Relaxed structures: Li2NbO3

In Li2NbO3, one Li atom in 12 (site 3 of 3) was replaced by Mg, Zn or Cd. All runs used one cell of 36 atoms, in which the atoms and the lattice relaxed.

Li2NbO3 (C2/m), relaxed in r2SCAN:
{"group": "C2/m", "cell": {"a": 5.215, "b": 8.828, "c": 5.223, "beta": 107.84}, "sites": [["Li", "2a", 0, 0, 0], ["Li", "2d", 0, 0.5, 0.5], ["Li", "4g", 0, 0.3435, 0], ["Nb", "4h", 0, 0.1494, 0.5], ["O", "4i", 0.2461, 0.5, 0.2369], ["O", "8j", 0.2369, 0.1733, 0.2733]]}

Mg substituting for Li (site 3 of 3) in Li2NbO3 (C2/m), 1 in 12, spin-polarized, relaxed in r2SCAN:
36
Lattice="-1.0267 -4.4086 -4.988 -1.0267 4.4086 -4.988 6.7904 0 -4.9242" pbc="T T T"
Li 4.723 0.013 -14.867
Nb 3.948 -1.277 -12.417
Nb 3.948 1.266 -12.417
O 4.947 -2.879 -11.261
O 4.959 2.868 -11.26
O -0.345 -0.015 -11.139
O 4.885 -0.008 -11.075
Mg 0.552 -1.414 -9.955
Li 3.172 0.013 -9.966
Li 0.552 1.456 -9.955
Li 5.741 -1.376 -9.884
Li 5.717 1.363 -9.89
O 1.45 -0.015 -8.771
O 1.334 -2.851 -8.63
O -1.154 -1.51 -8.648
O 3.963 -1.541 -8.585
O 3.975 1.53 -8.585
O 1.362 2.878 -8.59
Nb 2.396 1.315 -7.488
Nb 2.398 -1.329 -7.44
Li -0.259 0.003 -7.414
Li 4.974 -0.017 -7.429
O 3.34 -2.877 -6.295
O 0.769 -1.531 -6.332
O 0.797 1.558 -6.291
O 3.285 2.899 -6.274
O 3.283 0.008 -6.151
Li 4.207 -1.376 -4.973
Li 1.579 -0.038 -4.967
Li 4.232 1.363 -4.968
O -0.125 0.008 -3.783
O 5.063 -0.008 -3.783
O -0.182 -2.877 -3.638
Nb 0.76 -1.329 -2.494
Li 3.417 0.003 -2.519
Nb 0.762 1.315 -2.445

Mg substituting for Li (site 3 of 3) in Li2NbO3 (C2/m), 1 in 12, spin-polarized, relaxed in PBEsol:
36
Lattice="-1.0204 -4.391 -4.9718 -1.0204 4.391 -4.9718 6.7496 0 -4.9084" pbc="T T T"
Nb 3.924 -1.313 -12.377
Nb 3.924 1.299 -12.377
O 4.888 -2.88 -11.217
O 4.908 2.863 -11.22
O -0.332 -0.011 -11.101
O 4.844 -0.01 -11.068
Mg 0.549 -1.413 -9.922
Li 5.717 -1.375 -9.858
Li 3.193 0.009 -9.897
Li 5.684 1.357 -9.863
Li 0.549 1.453 -9.922
O 1.43 -0.011 -8.744
O 1.342 -2.84 -8.614
O -1.175 -1.5 -8.613
O 3.96 -1.528 -8.562
O 3.98 1.511 -8.564
O 1.374 2.867 -8.573
Nb 2.377 1.307 -7.464
Nb 2.373 -1.318 -7.416
Li -0.244 0.011 -7.367
Li 4.944 -0.018 -7.405
O 3.333 -2.867 -6.278
O 0.745 -1.524 -6.3
O 0.777 1.551 -6.26
O 3.294 2.891 -6.26
O 3.267 0.009 -6.128
Li 4.171 -1.375 -4.952
Li 1.57 -0.035 -4.951
Li 6.695 0.009 -4.913
Li 4.205 1.357 -4.947
O -0.128 0.009 -3.773
O 5.045 -0.01 -3.741
O -0.193 -2.867 -3.624
Nb 0.766 -1.318 -2.485
Li 3.383 0.011 -2.534
Nb 0.762 1.307 -2.438

Zn substituting for Li (site 3 of 3) in Li2NbO3 (C2/m), 1 in 12, spin-polarized, relaxed in r2SCAN:
36
Lattice="-1.0218 -4.4056 -4.9981 -1.0218 4.4056 -4.9981 6.8178 0 -4.9465" pbc="T T T"
Li 4.762 0.01 -14.912
Nb 3.979 -1.268 -12.452
Nb 3.979 1.271 -12.452
O 4.988 -2.876 -11.301
O 4.997 2.869 -11.301
O -0.332 -0.017 -11.176
O 4.917 -0.005 -11.11
Zn 0.57 -1.418 -9.979
Li 3.195 0.01 -9.992
Li 0.57 1.445 -9.979
Li 5.776 -1.374 -9.922
Li 5.761 1.367 -9.934
O 1.472 -0.017 -8.782
O 1.363 -2.862 -8.641
O 3.982 -1.536 -8.606
O 3.991 1.529 -8.605
O 1.377 2.873 -8.605
Nb 2.42 -1.328 -7.452
Li 5 -0.012 -7.454
Nb 2.418 1.32 -7.505
Li -0.248 0.001 -7.444
O 0.785 -1.533 -6.355
O 3.363 -2.876 -6.313
O 0.799 1.543 -6.319
O 3.329 2.89 -6.301
O 3.3 0.01 -6.163
Li 4.225 -1.374 -4.986
Li 1.591 -0.024 -4.981
Li 4.239 1.367 -4.975
O -0.117 0.01 -3.799
O 5.083 -0.005 -3.798
O -0.146 2.89 -3.661
O -0.18 -2.876 -3.649
Nb 0.763 -1.328 -2.509
Li 3.431 0.001 -2.518
Nb 0.765 1.32 -2.457

Zn substituting for Li (site 3 of 3) in Li2NbO3 (C2/m), 1 in 12, spin-polarized, relaxed in PBEsol:
36
Lattice="-1.0129 -4.386 -4.9821 -1.0129 4.386 -4.9821 6.7843 0 -4.936" pbc="T T T"
Nb 3.965 -1.304 -12.417
Nb 3.965 1.305 -12.417
O 4.94 -2.876 -11.262
O 4.957 2.864 -11.265
O -0.311 -0.018 -11.137
O 4.887 -0.006 -11.11
Zn 0.573 -1.419 -9.949
Li 5.76 -1.372 -9.9
Li 3.225 0.007 -9.926
Li 0.573 1.441 -9.949
Li 5.734 1.363 -9.907
O 1.458 -0.018 -8.761
O 1.373 -2.846 -8.63
O 3.987 -1.522 -8.586
O 4.003 1.51 -8.59
O 1.392 2.861 -8.592
Nb 2.405 1.312 -7.483
Nb 2.401 -1.314 -7.432
Li -0.231 0.005 -7.398
Li 4.978 -0.011 -7.435
O 3.367 -2.864 -6.3
O 0.767 -1.525 -6.324
O 0.787 1.54 -6.286
O 3.347 2.876 -6.293
O 3.292 0.013 -6.145
Li 4.197 -1.372 -4.969
Li 1.586 -0.019 -4.967
Li 4.223 1.363 -4.962
Li 6.731 0.007 -4.944
O -0.12 0.013 -3.789
O 5.07 -0.006 -3.759
O -0.195 -2.864 -3.634
O -0.175 2.876 -3.641
Nb 0.771 -1.314 -2.502
Li 3.403 0.005 -2.535
Nb 0.768 1.312 -2.45

Cd substituting for Li (site 3 of 3) in Li2NbO3 (C2/m), 1 in 12, spin-polarized, relaxed in r2SCAN:
36
Lattice="-1.0338 -4.432 -5.0881 -1.0338 4.432 -5.0881 6.8627 0 -5.0286" pbc="T T T"
Nb 3.996 -1.306 -12.671
Nb 3.996 1.335 -12.671
O 4.974 -2.898 -11.504
O 4.995 2.905 -11.515
O 4.901 0.003 -11.345
Li 0.565 1.469 -10.156
Li 5.797 -1.389 -10.086
Li 3.316 0.041 -10.071
Li 5.731 1.359 -10.089
O 1.54 0.033 -8.941
O 1.38 2.892 -8.76
O 1.434 -2.946 -8.691
O 4.031 -1.527 -8.738
O 4.052 1.534 -8.749
Nb 2.436 -1.306 -7.564
Li 5.03 0.007 -7.583
Nb 2.427 1.3 -7.633
Li -0.231 0.005 -7.435
O 0.783 -1.54 -6.465
O 0.729 1.486 -6.534
O 3.432 2.888 -6.475
O 3.444 -2.857 -6.441
O 0.623 -4.399 -6.283
O 3.315 0.029 -6.251
Li 4.263 -1.389 -5.079
Li 1.598 -0.13 -5.068
Li 6.743 0.041 -5.094
Li 4.328 1.359 -5.076
Cd 1.598 2.935 -5.068
O -0.119 0.029 -3.885
O 5.158 0.003 -3.82
O -0.247 -2.857 -3.696
O -0.235 2.888 -3.662
Li 3.428 0.005 -2.701
Nb 0.761 -1.306 -2.572
Nb 0.769 1.3 -2.503

Cd substituting for Li (site 3 of 3) in Li2NbO3 (C2/m), 1 in 12, spin-polarized, relaxed in PBEsol:
36
Lattice="-1.0226 -4.4126 -5.0683 -1.0226 4.4126 -5.0683 6.8373 0 -5.0191" pbc="T T T"
Nb 3.993 -1.291 -12.63
Nb 3.993 1.327 -12.63
O 4.976 -2.88 -11.466
O 4.994 2.888 -11.48
O 4.903 0.004 -11.308
Li 5.796 -1.379 -10.076
Li 3.281 0.044 -10.067
Li 5.721 1.359 -10.071
Li 0.575 1.461 -10.12
O 1.535 0.029 -8.886
O 1.439 -2.94 -8.658
O 4.015 -1.525 -8.711
O 4.033 1.533 -8.725
O 1.388 2.878 -8.73
Li 5.016 0.002 -7.561
Nb 2.431 1.311 -7.606
Nb 2.437 -1.318 -7.534
Li -0.229 0.013 -7.475
O 0.733 1.473 -6.515
O 3.412 -2.863 -6.41
O 0.784 -1.535 -6.442
O 3.412 2.88 -6.444
O 0.637 -4.384 -6.286
O 3.309 0.028 -6.24
Li 1.597 -0.117 -5.052
Li 6.752 0.044 -5.056
Li 4.311 1.359 -5.052
Cd 1.597 2.922 -5.052
Li 4.236 -1.379 -5.047
O -0.114 0.028 -3.864
O 5.129 0.004 -3.815
O -0.218 -2.863 -3.693
O -0.218 2.88 -3.66
Nb 0.758 -1.318 -2.57
Li 3.423 0.013 -2.629
Nb 0.764 1.311 -2.498
